Relaxed structures: InSbTe2

In InSbTe2, every Te atom was replaced by S or Se. Each began in the structure of InSbTe2, and the atoms and the lattice relaxed within its symmetry.

InSbTe2 (P4/mmm), relaxed in PBEsol+D3(BJ) (Quantum ESPRESSO):
{"group": "P4/mmm", "cell": {"a": 4.316, "c": 6.126}, "sites": [["In", "1b", 0, 0, 0.5], ["Sb", "1c", 0.5, 0.5, 0], ["Te", "1a", 0, 0, 0], ["Te", "1d", 0.5, 0.5, 0.5]]}

InSbTe2 (P4/mmm), relaxed in MS-B86bl (VASP):
{"group": "P4/mmm", "cell": {"a": 4.423, "c": 6.256}, "sites": [["In", "1b", 0, 0, 0.5], ["Sb", "1c", 0.5, 0.5, 0], ["Te", "1a", 0, 0, 0], ["Te", "1d", 0.5, 0.5, 0.5]]}

InSbTe2 (P4/mmm), relaxed in r2SCAN+D3(BJ) (GPAW):
{"group": "P4/mmm", "cell": {"a": 4.404, "c": 6.21}, "sites": [["In", "1b", 0, 0, 0.5], ["Sb", "1c", 0.5, 0.5, 0], ["Te", "1a", 0, 0, 0], ["Te", "1d", 0.5, 0.5, 0.5]]}

InSbS2 (P4/mmm), unstable to distortion according to a learned potential, relaxed in PBEsol+D3(BJ) (Quantum ESPRESSO):
{"group": "P4/mmm", "cell": {"a": 3.967, "c": 5.52}, "sites": [["In", "1b", 0, 0, 0.5], ["S", "1a", 0, 0, 0], ["S", "1d", 0.5, 0.5, 0.5], ["Sb", "1c", 0.5, 0.5, 0]]}

InSbS2 (P4/mmm), unstable to distortion according to a learned potential, relaxed in MS-B86bl (VASP):
{"group": "P4/mmm", "cell": {"a": 4.08, "c": 5.638}, "sites": [["In", "1b", 0, 0, 0.5], ["S", "1a", 0, 0, 0], ["S", "1d", 0.5, 0.5, 0.5], ["Sb", "1c", 0.5, 0.5, 0]]}

InSbS2 (P4/mmm), unstable to distortion according to a learned potential, relaxed in r2SCAN+D3(BJ) (GPAW):
{"group": "P4/mmm", "cell": {"a": 4.042, "c": 5.565}, "sites": [["In", "1b", 0, 0, 0.5], ["S", "1a", 0, 0, 0], ["S", "1d", 0.5, 0.5, 0.5], ["Sb", "1c", 0.5, 0.5, 0]]}

InSbS2 (P4/mmm), unstable to distortion according to a learned potential, relaxed in LDA (SIESTA):
{"group": "P4/mmm", "cell": {"a": 4.018, "c": 5.585}, "sites": [["In", "1b", 0, 0, 0.5], ["S", "1a", 0, 0, 0], ["S", "1d", 0.5, 0.5, 0.5], ["Sb", "1c", 0.5, 0.5, 0]]}

InSbSe2 (P4/mmm), unstable to distortion according to a learned potential, relaxed in PBEsol+D3(BJ) (Quantum ESPRESSO):
{"group": "P4/mmm", "cell": {"a": 4.107, "c": 5.762}, "sites": [["In", "1b", 0, 0, 0.5], ["Sb", "1c", 0.5, 0.5, 0], ["Se", "1a", 0, 0, 0], ["Se", "1d", 0.5, 0.5, 0.5]]}

InSbSe2 (P4/mmm), unstable to distortion according to a learned potential, relaxed in MS-B86bl (VASP):
{"group": "P4/mmm", "cell": {"a": 4.213, "c": 5.884}, "sites": [["In", "1b", 0, 0, 0.5], ["Sb", "1c", 0.5, 0.5, 0], ["Se", "1a", 0, 0, 0], ["Se", "1d", 0.5, 0.5, 0.5]]}

InSbSe2 (P4/mmm), unstable to distortion according to a learned potential, relaxed in r2SCAN+D3(BJ) (GPAW):
{"group": "P4/mmm", "cell": {"a": 4.179, "c": 5.825}, "sites": [["In", "1b", 0, 0, 0.5], ["Sb", "1c", 0.5, 0.5, 0], ["Se", "1a", 0, 0, 0], ["Se", "1d", 0.5, 0.5, 0.5]]}

InSbSe2 (P4/mmm), unstable to distortion according to a learned potential, relaxed in LDA (SIESTA):
{"group": "P4/mmm", "cell": {"a": 4.18, "c": 5.847}, "sites": [["In", "1b", 0, 0, 0.5], ["Sb", "1c", 0.5, 0.5, 0], ["Se", "1a", 0, 0, 0], ["Se", "1d", 0.5, 0.5, 0.5]]}
